Orthorhombic La4MnPdN4 from first principles

La4MnPdN4 was modelled from La2NiN2 (I4/mmm) by replacing 50% of the Ni by Pd in an ordered pattern, then replacing Ni by Mn.

Method
VASP relaxed the cell in r2SCAN, with PBE PAW potentials (N, Mn_pv, Pd, La), a 520 eV cutoff, Gaussian smearing of 0.1 eV. A copy was also relaxed with PBEsol (Quantum ESPRESSO) and the machine-learned potential SevenNet-0.

Computing times, on virtual CPUs of a shared Intel Xeon server
Method | k-points | One run
r2SCAN (VASP) | 6×6×6 | not given
PBEsol (Quantum ESPRESSO) | 6×6×6 | 5.4 min on 16 CPUs
r2SCAN-L (VASP) | 6×6×6 | not given
HSE03 (VASP) | 3×3×3 | not given
HSE06 (VASP) | 3×3×3 | not given
SevenNet-0 | n/a | under 1 s on 1 CPU
PBEsol+DMFT (w2dynamics) | 6×8×8 | not given
One run is the wall time to compute the 10-atom cell from scratch, at fixed geometry with those k-points, plus any analysis of its bands, orbitals and charges, which differs between methods. DMFT's k-points and times are for primitive cells, which can have fewer atoms, and one run covers its bands and all the iterations of its loop.

r2SCAN tends to overstate a metal's moments. The formation energy's elemental references include antiferromagnetic fcc Mn. The density of states is a broadened average over interpolated bands, and can be 20% or more from the value at the Fermi level itself. The spins were started parallel, and another order may lie lower.

Structure
data_La4MnPdN4
_symmetry_space_group_name_H-M 'Cmmm'
_symmetry_Int_Tables_number 65
_cell_length_a 5.316
_cell_length_b 12.763
_cell_length_c 5.307
_cell_angle_alpha 90
_cell_angle_beta 90
_cell_angle_gamma 90
loop_
_atom_site_label
_atom_site_fract_x
_atom_site_fract_y
_atom_site_fract_z
N1 0 0.1654 0
N2 0 0.3477 0.5
Pd1 0 0 0
Mn1 0 0.5 0.5
La1 0 0.3494 0
La2 0 0.1502 0.5

Properties
Property | Method and value
Formation energy (eV/atom) | r2SCAN gives −1.343, PBEsol gives −1.174, SevenNet-0 gives −1.040
Spin moment per atom (μB) | r2SCAN gives 0.35, PBEsol gives 0.35
Volume per atom (Å³) | r2SCAN gives 18.00, PBEsol gives 17.43, SevenNet-0 gives 18.07
Bulk modulus (GPa) | SevenNet-0 gives 102
Density of states at E_F (states/eV per atom) | r2SCAN gives 0.20, PBEsol gives 0.27

It has no band gap in r2SCAN. Dynamical mean-field theory (PBEsol+DMFT in w2dynamics; U = 6.8 eV and J = 0.76 eV on Mn d; a static U of 6 eV on N p; no 4f states) describes the paramagnet at 600 K. Such results depend on U and J, and some true Mott insulators stay metals. The paramagnet is a metal whose carriers scatter off the localised d electrons of Mn, so no mass enhancement is given. It has unscreened d moments of up to 4.1 μB.

Stability
At 0 K, SevenNet-0 finds no imaginary vibration in a supercell of 80 atoms.